Relaxed structures: ScHfTaO6

Films of ScHfTaO6 with (100) faces were cut to different thicknesses. Each has the bulk's composition, and bare surfaces. The in-plane lattice was held at the bulk's, and all atoms relaxed.

ScHfTaO6 (P42nm), relaxed in r2SCAN+D3(BJ)-ATM:
{"group": "P4_2nm", "cell": {"a": 4.78, "c": 9.471}, "sites": [["Hf", "2a", 0, 0, 0.3329], ["O", "4c", 0.1906, 0.1906, 0.5072], ["O", "4c", 0.1932, 0.1932, 0.8248], ["O", "4c", 0.2045, 0.2045, 0.1696], ["Sc", "2a", 0, 0, 0.9999], ["Ta", "2a", 0, 0, 0.667]]}

The (100) surface of ScHfTaO6 (P42nm), 4.8 Å film, relaxed in HSE06:
18
Lattice="4.785 0 0 0 9.4841 0 0 0 17.3418" pbc="T T F"
O 0.759 7.865 6.48
O 0.799 1.73 6.552
O 0.864 4.631 6.58
Sc 0.232 0 7.43
Hf 0.216 6.314 7.487
Ta 0.23 3.159 7.577
O 3.762 1.674 8.29
O 3.757 4.664 8.262
O 3.737 7.87 8.292
O 1.344 3.128 9.05
O 1.37 6.416 9.052
O 1.365 9.406 9.08
Ta 2.622 7.902 9.765
Hf 2.608 1.572 9.854
Sc 2.625 4.742 9.912
O 3.191 6.472 10.79
O 3.256 9.373 10.762
O 3.152 3.123 10.861

The (100) surface of ScHfTaO6 (P42nm), 4.8 Å film, relaxed in PBEsol:
18
Lattice="4.7806 0 0 0 9.4457 0 0 0 17.3418" pbc="T T F"
O 0.79 7.831 6.498
O 0.826 1.72 6.567
O 0.877 4.617 6.593
Sc 0.235 -0.001 7.434
Hf 0.214 6.288 7.505
Ta 0.226 3.147 7.592
O 3.726 4.647 8.245
O 3.734 1.664 8.258
O 3.713 7.842 8.256
O 1.322 3.119 9.086
O 1.344 6.386 9.083
O 1.336 9.37 9.097
Ta 2.617 7.87 9.75
Hf 2.605 1.565 9.837
Sc 2.626 4.722 9.908
O 3.267 9.34 10.749
O 3.18 3.108 10.844
O 3.217 6.442 10.774

The (100) surface of ScHfTaO6 (P42nm), 4.8 Å film, relaxed in r2SCAN:
18
Lattice="4.7893 0 0 0 9.4816 0 0 0 17.3418" pbc="T T F"
O 0.788 7.857 6.493
O 0.823 1.732 6.563
O 0.879 4.633 6.594
Sc 0.231 9.481 7.428
Hf 0.215 6.312 7.498
Ta 0.228 3.159 7.585
O 3.744 1.673 8.267
O 3.74 4.665 8.251
O 3.72 7.868 8.266
O 1.325 3.127 9.076
O 1.35 6.414 9.074
O 1.346 9.406 9.091
Hf 2.609 1.571 9.844
Ta 2.623 7.9 9.756
Sc 2.626 4.74 9.914
O 3.274 9.374 10.748
O 3.183 3.116 10.849
O 3.218 6.473 10.779

The (100) surface of ScHfTaO6 (P42nm), 4.8 Å film, relaxed in r2SCAN+D3(BJ)-ATM:
18
Lattice="4.78 0 0 0 9.4692 0 0 0 17.3418" pbc="T T F"
O 0.794 7.847 6.496
O 0.829 1.73 6.567
O 0.883 4.627 6.597
Sc 0.229 -0.001 7.429
Hf 0.214 6.304 7.498
Ta 0.226 3.155 7.587
O 3.727 4.659 8.246
O 3.732 1.669 8.262
O 3.707 7.858 8.259
O 1.317 3.124 9.083
O 1.342 6.404 9.08
O 1.337 9.394 9.096
Hf 2.604 1.569 9.844
Ta 2.617 7.89 9.755
Sc 2.62 4.734 9.913
O 3.273 9.361 10.745
O 3.184 3.112 10.846
O 3.219 6.464 10.775

The (100) surface of ScHfTaO6 (P42nm), 7.2 Å film, relaxed in HSE06:
27
Lattice="4.785 0 0 0 9.4841 0 0 0 19.7321" pbc="T T F"
O 0.661 1.708 6.515
O 0.705 4.647 6.537
O 0.562 7.876 6.452
Sc 0.048 9.481 7.413
Ta 0.131 3.154 7.547
Hf 0.075 6.327 7.497
O 3.696 1.706 8.311
O 3.69 4.653 8.277
O 3.666 7.845 8.394
O 1.362 3.138 8.957
O 1.408 6.402 8.975
O 1.42 9.41 8.985
Hf 2.393 1.54 9.866
Sc 2.393 4.766 9.866
Ta 2.393 7.92 9.866
O 3.365 9.41 10.748
O 3.423 3.138 10.775
O 3.377 6.402 10.758
O 1.119 7.845 11.338
O 1.089 1.706 11.422
O 1.095 4.653 11.455
Ta 4.654 3.154 12.185
Hf 4.71 6.327 12.235
Sc 4.737 9.481 12.319
O 4.124 1.708 13.217
O 4.08 4.647 13.195
O 4.223 7.876 13.28

The (100) surface of ScHfTaO6 (P42nm), 7.2 Å film, relaxed in PBEsol:
27
Lattice="4.7806 0 0 0 9.4457 0 0 0 19.7321" pbc="T T F"
O 0.675 1.691 6.523
O 0.708 4.632 6.536
O 0.579 7.845 6.459
Sc 0.046 9.442 7.418
Hf 0.076 6.299 7.507
Ta 0.127 3.141 7.558
O 3.666 1.704 8.293
O 3.664 4.636 8.265
O 3.646 7.808 8.374
O 1.346 3.128 8.981
O 1.39 6.373 8.99
O 1.395 9.376 8.999
Hf 2.39 1.533 9.866
Sc 2.39 4.75 9.866
Ta 2.39 7.891 9.866
O 3.391 6.373 10.742
O 3.385 9.376 10.733
O 3.435 3.128 10.751
O 1.115 1.704 11.44
O 1.135 7.808 11.358
O 1.117 4.636 11.468
Ta 4.654 3.141 12.174
Hf 4.705 6.299 12.225
Sc 4.734 9.442 12.314
O 4.106 1.691 13.209
O 4.073 4.632 13.196
O 4.202 7.845 13.273

The (100) surface of ScHfTaO6 (P42nm), 7.2 Å film, relaxed in r2SCAN:
27
Lattice="4.7893 0 0 0 9.4816 0 0 0 19.7321" pbc="T T F"
O 0.678 1.706 6.519
O 0.718 4.648 6.542
O 0.585 7.87 6.455
Sc 0.046 9.477 7.41
Hf 0.076 6.324 7.5
Ta 0.13 3.153 7.551
O 3.681 1.708 8.296
O 3.677 4.654 8.264
O 3.654 7.84 8.377
O 1.347 3.136 8.975
O 1.392 6.401 8.988
O 1.404 9.41 8.996
Hf 2.395 1.539 9.866
Sc 2.395 4.766 9.866
Ta 2.395 7.921 9.866
O 3.397 6.401 10.744
O 3.385 9.41 10.736
O 3.442 3.136 10.757
O 1.109 1.708 11.436
O 1.135 7.84 11.355
O 1.112 4.654 11.468
Ta 4.659 3.153 12.181
Hf 4.713 6.324 12.232
Sc 4.744 9.477 12.322
O 4.111 1.706 13.213
O 4.071 4.648 13.19
O 4.205 7.87 13.277

The (100) surface of ScHfTaO6 (P42nm), 7.2 Å film, relaxed in r2SCAN+D3(BJ)-ATM:
27
Lattice="4.78 0 0 0 9.4692 0 0 0 19.7321" pbc="T T F"
O 0.684 1.703 6.524
O 0.724 4.642 6.547
O 0.592 7.86 6.459
Sc 0.044 9.465 7.413
Hf 0.075 6.316 7.502
Ta 0.129 3.148 7.553
O 3.667 1.704 8.29
O 3.663 4.648 8.258
O 3.641 7.831 8.371
O 1.337 3.133 8.983
O 1.383 6.392 8.994
O 1.395 9.398 9.002
Hf 2.39 1.537 9.866
Sc 2.39 4.76 9.866
Ta 2.39 7.91 9.866
O 3.443 3.133 10.749
O 3.397 6.392 10.738
O 3.385 9.398 10.73
O 1.113 1.704 11.442
O 1.139 7.831 11.361
O 1.117 4.648 11.474
Ta 4.651 3.148 12.179
Hf 4.705 6.316 12.23
Sc 4.736 9.465 12.319
O 4.096 1.703 13.209
O 4.056 4.642 13.186
O 4.188 7.86 13.273

The (100) surface of ScHfTaO6 (P42nm), 9.6 Å film, relaxed in HSE06:
36
Lattice="4.785 0 0 0 9.4841 0 0 0 22.1224" pbc="T T F"
O 0.729 1.713 6.507
O 0.767 4.646 6.528
O 0.629 7.876 6.45
Sc 0.132 0.001 7.418
Ta 0.211 3.153 7.543
Hf 0.145 6.326 7.488
O 3.767 1.703 8.311
O 3.759 4.653 8.273
O 3.715 7.848 8.387
O 1.44 3.144 8.946
O 1.462 6.384 8.963
O 1.481 9.423 8.967
Ta 2.463 7.908 9.843
Hf 2.505 1.566 9.87
Sc 2.529 4.75 9.862
O 3.425 3.13 10.834
O 3.366 6.42 10.772
O 3.363 9.399 10.752
O 1.032 7.872 11.289
O 0.974 1.678 11.35
O 0.971 4.657 11.37
Sc 0.137 0.008 12.261
Ta 0.07 3.166 12.279
Hf 0.112 6.308 12.253
O 3.855 1.641 13.159
O 3.873 4.681 13.155
O 3.833 7.886 13.176
O 1.323 3.106 13.735
O 1.374 6.445 13.811
O 1.366 9.395 13.849
Hf 2.537 1.584 14.635
Ta 2.603 7.895 14.58
Sc 2.525 4.743 14.704
O 3.122 6.455 15.615
O 3.16 9.388 15.594
O 3.022 3.134 15.672

The (100) surface of ScHfTaO6 (P42nm), 9.6 Å film, relaxed in PBEsol:
36
Lattice="4.7806 0 0 0 9.4457 0 0 0 22.1224" pbc="T T F"
O 0.747 1.697 6.516
O 0.764 4.631 6.524
O 0.652 7.844 6.459
Sc 0.133 9.445 7.423
Hf 0.147 6.299 7.499
Ta 0.209 3.139 7.553
O 3.741 1.699 8.295
O 3.737 4.637 8.269
O 3.701 7.814 8.369
O 1.43 3.137 8.967
O 1.451 6.349 8.977
O 1.462 9.39 8.976
Ta 2.46 7.877 9.843
Hf 2.504 1.558 9.867
Sc 2.536 4.733 9.866
O 3.376 9.364 10.745
O 3.429 3.116 10.826
O 3.376 6.394 10.77
O 1.038 7.839 11.297
O 0.986 1.672 11.352
O 0.986 4.641 11.377
Sc 0.145 0.01 12.256
Ta 0.07 3.154 12.28
Hf 0.113 6.281 12.255
O 3.841 1.626 13.146
O 3.852 4.667 13.146
O 3.82 7.86 13.156
O 1.31 3.091 13.753
O 1.351 6.422 13.827
O 1.346 9.36 13.854
Hf 2.537 1.576 14.623
Ta 2.599 7.862 14.569
Sc 2.523 4.722 14.699
O 3.138 6.42 15.607
O 3.155 9.354 15.598
O 3.042 3.121 15.663

The (100) surface of ScHfTaO6 (P42nm), 9.6 Å film, relaxed in r2SCAN:
36
Lattice="4.7893 0 0 0 9.4816 0 0 0 22.1224" pbc="T T F"
O 0.747 1.711 6.508
O 0.777 4.647 6.528
O 0.651 7.869 6.452
Sc 0.131 -0.001 7.414
Ta 0.211 3.152 7.544
Hf 0.146 6.323 7.49
O 3.754 1.704 8.298
O 3.748 4.654 8.264
O 3.708 7.844 8.372
O 1.429 3.143 8.959
O 1.451 6.38 8.971
O 1.468 9.424 8.972
Ta 2.465 7.907 9.842
Hf 2.507 1.565 9.866
Sc 2.534 4.75 9.863
O 3.377 9.399 10.744
O 3.436 3.126 10.825
O 3.381 6.42 10.767
O 1.042 7.867 11.297
O 0.987 1.679 11.355
O 0.982 4.658 11.378
Sc 0.14 0.009 12.26
Ta 0.07 3.166 12.281
Hf 0.112 6.306 12.256
O 3.863 4.683 13.15
O 3.846 1.639 13.151
O 3.823 7.884 13.163
O 1.313 3.103 13.751
O 1.359 6.445 13.825
O 1.354 9.395 13.859
Hf 2.541 1.582 14.633
Ta 2.605 7.893 14.579
Sc 2.525 4.74 14.708
O 3.142 6.452 15.614
O 3.172 9.388 15.594
O 3.046 3.129 15.671

The (100) surface of ScHfTaO6 (P42nm), 9.6 Å film, relaxed in r2SCAN+D3(BJ)-ATM:
36
Lattice="4.78 0 0 0 9.4692 0 0 0 22.1224" pbc="T T F"
O 0.752 1.708 6.514
O 0.781 4.641 6.533
O 0.659 7.859 6.457
Sc 0.128 9.468 7.418
Ta 0.21 3.148 7.547
Hf 0.145 6.315 7.492
O 3.742 1.701 8.295
O 3.736 4.648 8.261
O 3.696 7.835 8.368
O 1.421 3.14 8.967
O 1.444 6.37 8.978
O 1.459 9.412 8.979
Ta 2.459 7.896 9.843
Hf 2.502 1.563 9.868
Sc 2.529 4.743 9.865
O 3.375 9.387 10.742
O 3.434 3.123 10.822
O 3.379 6.411 10.764
O 1.044 7.858 11.301
O 0.989 1.677 11.358
O 0.985 4.652 11.381
Sc 0.139 0.009 12.258
Ta 0.069 3.162 12.28
Hf 0.112 6.297 12.255
O 3.834 1.636 13.145
O 3.849 4.677 13.143
O 3.811 7.875 13.155
O 1.306 3.101 13.754
O 1.352 6.435 13.827
O 1.346 9.383 13.861
Hf 2.535 1.58 14.63
Ta 2.6 7.882 14.575
Sc 2.518 4.734 14.704
O 3.142 6.443 15.609
O 3.171 9.376 15.589
O 3.049 3.125 15.665
